Relaxed structures: SiGe2N4

In SiGe2N4, one Ge atom in 8 (site 2 of 2) was replaced by B, Ga or In. All runs used one cell of 28 atoms, in which the atoms and the lattice relaxed.

B substituting for Ge (site 2 of 2) in SiGe2N4 (P21/m), 1 in 8, spin-polarized, relaxed in r2SCAN (VASP):
28
Lattice="0 0 5.9524 3.8974 6.7339 0 -3.9422 6.76 0" pbc="T T T"
N -1.078 2.133 0.744
N 2.671 4.653 0.744
N -1.445 6.524 0.744
Si 1.373 7.975 0.744
Ge -1.612 8.371 0.744
N 0.072 9.16 0.744
B 0.216 10.791 0.744
N 1.008 11.226 2.074
Ge -0.273 2.744 2.229
N -0.062 4.553 2.209
Ge 1.687 5.188 2.187
Si -1.505 5.533 2.185
N 1.371 7.024 2.211
N -2.523 8.825 2.238
N -1.137 2.185 3.72
N 2.528 4.743 3.72
N -1.575 6.394 3.72
Si 1.383 7.889 3.72
Ge -1.689 8.236 3.72
N 0.008 8.921 3.72
Ge 0.252 10.754 3.72
Ge -0.273 2.744 5.211
N -0.062 4.553 5.232
N 1.371 7.024 5.229
N -2.523 8.825 5.202
Ge 1.687 5.188 5.253
Si -1.505 5.533 5.256
N 1.008 11.226 5.367

Ga substituting for Ge (site 2 of 2) in SiGe2N4 (P21/m), 1 in 8, spin-polarized, relaxed in r2SCAN (VASP):
28
Lattice="0 0 6.037 4.0015 6.8452 0 -3.9889 6.8378 0" pbc="T T T"
N -1.139 2.187 0.755
N 2.508 4.793 0.755
N -1.437 6.533 0.755
Si 1.446 8.025 0.755
Ge -1.654 8.373 0.755
N 0.053 9.044 0.755
Ga 0.285 10.947 0.755
Ge -0.273 2.758 2.263
N -0.056 4.589 2.279
Ge 1.661 5.284 2.259
Si -1.444 5.64 2.276
N 1.45 7.135 2.273
N -2.555 8.887 2.262
N 1.179 11.495 2.3
N -1.133 2.187 3.773
N 2.547 4.776 3.773
N -1.389 6.579 3.773
Si 1.446 8.044 3.773
Ge -1.647 8.408 3.773
N 0.068 9.116 3.773
Ge 0.298 10.972 3.773
N 1.179 11.495 5.246
Ge -0.273 2.758 5.283
N -0.056 4.589 5.267
Ge 1.661 5.284 5.287
Si -1.444 5.64 5.27
N 1.45 7.135 5.274
N -2.555 8.887 5.284

In substituting for Ge (site 2 of 2) in SiGe2N4 (P21/m), 1 in 8, spin-polarized, relaxed in r2SCAN (VASP):
28
Lattice="0 0 6.0967 4.0592 6.9182 0 -3.9922 6.879 0" pbc="T T T"
N -1.163 2.224 0.762
N 2.418 4.861 0.762
N -1.44 6.538 0.762
Si 1.516 8.049 0.762
Ge -1.673 8.371 0.762
N 0.057 8.954 0.762
In 0.346 10.995 0.762
Ge -0.265 2.786 2.289
N -0.049 4.621 2.325
Ge 1.651 5.339 2.302
Si -1.404 5.702 2.327
N 1.53 7.201 2.312
N -2.543 8.936 2.283
N 1.268 11.677 2.419
N -1.125 2.207 3.81
N 2.557 4.8 3.81
N -1.29 6.677 3.81
Si 1.506 8.135 3.81
Ge -1.602 8.503 3.81
N 0.124 9.228 3.81
Ge 0.332 11.098 3.81
N 1.268 11.677 5.202
Ge -0.265 2.786 5.332
N -0.049 4.621 5.295
Ge 1.651 5.339 5.319
Si -1.404 5.702 5.293
N 1.53 7.201 5.309
N -2.543 8.936 5.337

In substituting for Ge (site 2 of 2) in SiGe2N4 (P21/m), 1 in 8, spin-polarized, relaxed in PBEsol (VASP):
28
Lattice="0 0 6.1002 4.0593 6.916 0 -3.9979 6.8801 0" pbc="T T T"
N -1.171 2.221 0.763
N 2.428 4.84 0.763
N -1.434 6.552 0.763
Si 1.499 8.042 0.763
Ge -1.677 8.391 0.763
N 0.05 8.964 0.763
In 0.36 10.992 0.763
Ge -0.278 2.783 2.29
N -0.048 4.618 2.328
Ge 1.658 5.324 2.303
Si -1.397 5.715 2.329
N 1.523 7.185 2.313
N -2.558 8.941 2.285
N 1.267 11.684 2.419
N -1.137 2.204 3.813
N 2.559 4.78 3.813
N -1.278 6.693 3.813
Si 1.489 8.123 3.813
Ge -1.612 8.52 3.813
N 0.117 9.23 3.813
Ge 0.336 11.094 3.813
N 1.267 11.684 5.206
Ge -0.278 2.783 5.335
N -0.048 4.618 5.297
Ge 1.658 5.324 5.322
Si -1.397 5.715 5.296
N 1.523 7.185 5.313
N -2.558 8.941 5.34
